Relaxed structures: LaC2

In LaC2, one La atom in 8 was replaced by Y, Ba or Ce. All runs used one cell of 24 atoms, in which the atoms and the lattice relaxed.

Y substituting for La in LaC2 (I4/mmm), 1 in 8, relaxed in PBE (VASP):
{"group": "I4/mmm", "cell": {"a": 7.834, "c": 13.054}, "sites": [["C", "4e", 0, 0, 0.1933], ["C", "4e", 0, 0, 0.293], ["C", "8g", 0, 0.5, 0.2004], ["C", "16m", 0.2436, 0.2436, 0.0496], ["La", "2b", 0, 0, 0.5], ["La", "4c", 0, 0.5, 0], ["La", "8f", 0.25, 0.25, 0.25], ["Y", "2a", 0, 0, 0]]}

Ba substituting for La in LaC2 (I4/mmm), 1 in 8, relaxed in PBE (VASP):
{"group": "I4/mmm", "cell": {"a": 7.983, "c": 13.283}, "sites": [["Ba", "2a", 0, 0, 0], ["C", "4e", 0, 0, 0.2086], ["C", "4e", 0, 0, 0.3054], ["C", "8g", 0, 0.5, 0.2011], ["C", "16m", 0.2418, 0.2418, 0.4514], ["La", "2b", 0, 0, 0.5], ["La", "4c", 0, 0.5, 0], ["La", "8f", 0.25, 0.25, 0.25]]}

Ce substituting for La in LaC2 (I4/mmm), 1 in 8, relaxed in PBE (VASP):
{"group": "I4/mmm", "cell": {"a": 7.858, "c": 13.091}, "sites": [["C", "4e", 0, 0, 0.197], ["C", "4e", 0, 0, 0.2966], ["C", "8g", 0, 0.5, 0.2006], ["C", "16m", 0.2463, 0.2463, 0.0496], ["Ce", "2a", 0, 0, 0], ["La", "2b", 0, 0, 0.5], ["La", "4c", 0, 0.5, 0], ["La", "8f", 0.25, 0.25, 0.25]]}
